Relaxed structures: MoSn4S10

In MoSn4S10, every Mo atom was replaced by Hf, Ta or W. Each began in the structure of MoSn4S10, and the atoms and the lattice relaxed within its symmetry.

HfSn4S10 (P-3m1), relaxed in rVV10:
{"group": "P-3m1", "cell": {"a": 3.725, "c": 29.267}, "sites": [["Hf", "1b", 0, 0, 0.5], ["S", "2d", "1/3", "2/3", 0.1513], ["S", "2d", "1/3", "2/3", 0.3515], ["S", "2d", "1/3", "2/3", 0.5488], ["S", "2d", "1/3", "2/3", 0.7506], ["S", "2d", "1/3", "2/3", 0.9509], ["Sn", "2c", 0, 0, 0.1002], ["Sn", "2c", 0, 0, 0.3005]]}
